Computed properties of Ba2Na2CS (P-6m2)

This crystal was modelled from Ba2Ag2CS (P-6m2; itself made from BaAgSb by substitution) by replacing Ag by Na.

Structure relaxed by r2SCAN in the program VASP. Also run on that structure: WC (GPAW). Relaxed separately: PBEsol (Quantum ESPRESSO) and the machine-learned potential PET-MAD-S 1.6.

Computing times, on virtual CPUs of a shared Intel Xeon server
Method | k-points | One run
r2SCAN (VASP) | 11×11×5 | not given
r2SCAN (GPAW) | 11×11×5 | 4.3 min on 4 CPUs
PBEsol (Quantum ESPRESSO) | 11×11×5 | not given
WC (GPAW) | 11×11×5 | 1.8 min on 2 CPUs
r2SCAN+rVV10 (VASP) | 11×11×5 | not given
PET-MAD-S 1.6 | n/a | under 1 s on 1 CPU
One run is the wall time to compute the 6-atom cell from scratch, at fixed geometry with those k-points, plus any analysis of its bands, orbitals and charges, which differs between methods.

A machine-learned potential finds that this structure, once disturbed, distorts and gains at least 74 meV per atom. The formation energy's elemental references include diamond-cubic C and the S8 molecule.

The crystal is hexagonal, P-6m2 (No. 187), with a = 4.553 Å, c = 8.434 Å. Its sites are C 1e (2/3, 1/3, 0); S 1d (1/3, 2/3, 1/2); Na 1f (2/3, 1/3, 1/2), 1c (1/3, 2/3, 0); Ba 2g (0, 0, 0.213).

Property | Method and value
Band gap (eV) | r2SCAN gives 0.54, PBEsol gives 0.35, WC gives 0.33
Formation energy (eV/atom) | r2SCAN gives −0.293, PBEsol gives −0.124, PET-MAD-S 1.6 gives −0.291
Volume per atom (Å³) | r2SCAN gives 25.24, PBEsol gives 24.57, PET-MAD-S 1.6 gives 25.18
Bulk modulus (GPa) | PET-MAD-S 1.6 gives 34
Harmonic-mean electron mass (m_e) | r2SCAN gives 0.265

At 0 K, PET-MAD-S 1.6 finds it unstable, with imaginary vibration at the zone centre (down to 65i cm⁻¹).